Relaxed structures: Ge2Sb2Se2Te3

In Ge2Sb2Se2Te3, a fraction x of the Ge atoms was replaced by Sn. Every composition used one cell of 9 atoms with 2 of these sites, and the atoms and the lattice relaxed.

Ge2Sb2Se2Te3 (Cm), unstable to distortion according to a learned potential, relaxed in PBEsol (VASP):
{"group": "Cm", "cell": {"a": 13.06, "b": 5.851, "c": 9.255, "beta": 134.03}, "sites": [["Ge", "2a", 0.225, 0.5, 0.647], ["Ge", "2a", 0.4964, 0, 0.006], ["Sb", "2a", 0.0929, 0, 0.7805], ["Sb", "2a", 0.3855, 0.5, 0.1846], ["Se", "2a", 0.1108, 0.5, 0.8065], ["Se", "2a", 0.4863, 0.5, 0.9803], ["Te", "2a", 0.2074, 0, 0.5983], ["Te", "2a", 0.29, 0.5, 0.3916], ["Te", "2a", 0.4058, 0, 0.2052]]}

Ge2Sb2Se2Te3 (Cm), unstable to distortion according to a learned potential, relaxed in LDA (CP2K):
{"group": "Cm", "cell": {"a": 12.972, "b": 5.836, "c": 9.234, "beta": 133.95}, "sites": [["Ge", "2a", 0.2269, 0.5, 0.6535], ["Ge", "2a", 0.4981, 0, 0.0089], ["Sb", "2a", 0.0946, 0, 0.7808], ["Sb", "2a", 0.3851, 0.5, 0.1865], ["Se", "2a", 0.1107, 0.5, 0.8056], ["Se", "2a", 0.4858, 0.5, 0.9786], ["Te", "2a", 0.2076, 0, 0.5964], ["Te", "2a", 0.2875, 0.5, 0.3883], ["Te", "2a", 0.4037, 0, 0.2014]]}

SnGeSb2Se2Te3 (Cm), relaxed in LDA (CP2K):
{"group": "Cm", "cell": {"a": 13.256, "b": 5.893, "c": 9.227, "beta": 133.64}, "sites": [["Ge", "2a", 0.2228, 0.5, 0.6374], ["Sb", "2a", 0.0982, 0, 0.7818], ["Sb", "2a", 0.3824, 0.5, 0.1737], ["Se", "2a", 0.1149, 0.5, 0.8077], ["Se", "2a", 0.4772, 0.5, 0.973], ["Sn", "2a", 0.0004, 0.5, 0.0096], ["Te", "2a", 0.2004, 0, 0.59], ["Te", "2a", 0.3024, 0.5, 0.4085], ["Te", "2a", 0.4013, 0, 0.2183]]}

Sn2Sb2Se2Te3 (Cm), relaxed in LDA (CP2K):
{"group": "Cm", "cell": {"a": 13.332, "b": 5.996, "c": 9.407, "beta": 133.86}, "sites": [["Sb", "2a", 0.0996, 0, 0.7887], ["Sb", "2a", 0.3832, 0.5, 0.1766], ["Se", "2a", 0.1146, 0.5, 0.8152], ["Se", "2a", 0.4898, 0.5, 0.986], ["Sn", "2a", 0.0032, 0.5, 0.0113], ["Sn", "2a", 0.2212, 0.5, 0.6361], ["Te", "2a", 0.1961, 0, 0.5894], ["Te", "2a", 0.3001, 0.5, 0.3967], ["Te", "2a", 0.3924, 0, 0.2]]}
